Computed properties of Al4BAs3Sb2 (Cm)

This crystal was derived from Ga4BAs3Sb2 (Cm; itself made from GaAs by substitution) by replacing Ga by Al.

The geometry is from r2SCAN (VASP, 520 eV cutoff) under symmetry constraints. Single-point runs followed with the hybrid HSE06 (VASP). Values from PBEsol (VASP) and the machine-learned potential MACE-MPA-0 follow a separate relaxation.

Computing times, on virtual CPUs of a shared Intel Xeon server
Method | k-points | One run
r2SCAN (VASP) | 9×9×9 | 4.8 min on 8 CPUs
PBEsol (VASP) | 9×9×9 | 3.2 min on 4 CPUs
MVS (VASP) | 9×9×9 | 6.3 min on 4 CPUs
HSE06 (VASP) | 5×5×5 | 26 min on 16 CPUs
MACE-MPA-0 | n/a | under 1 s on 1 CPU
One run is the wall time to compute the 10-atom cell from scratch, at fixed geometry with those k-points, plus any analysis of its bands, orbitals and charges, which differs between methods.

Spin-orbit coupling is left out of the properties listed below, though the crystal holds Sb.

Property | Method and value
Band gap (eV) | r2SCAN gives 0.88, HSE06 gives 1.24, PBEsol gives 0.55
Formation energy (eV/atom) | r2SCAN gives −0.293, PBEsol gives −0.145, MACE-MPA-0 gives −0.184
Volume per atom (Å³) | r2SCAN gives 23.18, PBEsol gives 23.08, MACE-MPA-0 gives 23.44
Bulk modulus (GPa) | MACE-MPA-0 gives 72
Harmonic-mean electron mass (m_e) | r2SCAN gives 0.288
Highest TO phonon at Γ (cm⁻¹) | PBEsol gives 577, MACE-MPA-0 gives 449

In r2SCAN the gap is indirect; the valence edge is mainly Sb p and As p.

At 0 K, PBEsol finds no imaginary vibration at the zone centre.

Monoclinic, Cm (No. 8), with a = 13.393 Å, b = 4.011 Å, c = 9.878 Å, β = 119.1°
B 2a (0.6018, 0, 0.382)
Al 2a (0.9983, 0, 0.015), 2a (0.1943, 0, 0.797), 2a (0.7922, 0, 0.190), 2a (0.4108, 0, 0.614)
As 2a (0.0025, 0, 0.769), 2a (0.5985, 0, 0.167), 2a (0.7943, 0, 0.943)
Sb 2a (0.1875, 0, 0.520), 2a (0.4198, 0, 0.353)

B has 1 As at 2.10 and 3 Sb at 2.31 to 2.38 Å.